Orthorhombic PtPdZn2 from first principles

The starting structure is that of PtZn (P4/mmm), with 1/2 of the Pt replaced by Pd in one ordered arrangement.

We optimised the atoms and lattice with plane-wave PBEsol in GPAW, keeping the symmetry. For comparison we relaxed it with the machine-learned potential PET-OMAD-S.

Computing times, on virtual CPUs of a shared server
Method | k-points | One run
PBEsol (GPAW) | 7×7×9 | 5.2 min on 8 CPUs
PET-OMAD-S | n/a | under 1 s on 1 CPU
One run is the wall time to compute the 8-atom cell from scratch, at fixed geometry with those k-points, plus any analysis of its bands, orbitals and charges, which differs between methods.

The density of states is a broadened average over interpolated bands, and can be 20% or more from the value at the Fermi level itself.

The crystal is orthorhombic (Cmcm). Its primitive cell in JSON:
{"lattice_angstrom": [[3.3825, -4.0483, 0.0], [3.3825, 4.0483, 0.0], [0.0, 0.0, 4.0376]], "species": ["Zn", "Zn", "Zn", "Zn", "Pd", "Pd", "Pt", "Pt"], "fractional": [[0.6234, 0.8742, 0.75], [0.8742, 0.6234, 0.25], [0.1258, 0.3766, 0.75], [0.3766, 0.1258, 0.25], [0.6249, 0.3751, 0.75], [0.3751, 0.6249, 0.25], [0.875, 0.125, 0.25], [0.125, 0.875, 0.75]]}

Method | Formation energy (eV/atom) | Volume per atom (Å³) | Bulk modulus (GPa) | Density of states at E_F (states/eV per atom)
PBEsol | −0.576 | 13.82 | n/a | 0.19
PET-OMAD-S | −0.585 | 13.82 | 168 | n/a

It has no band gap in PBEsol.

At 0 K, PET-OMAD-S finds no imaginary vibration in a supercell of 64 atoms.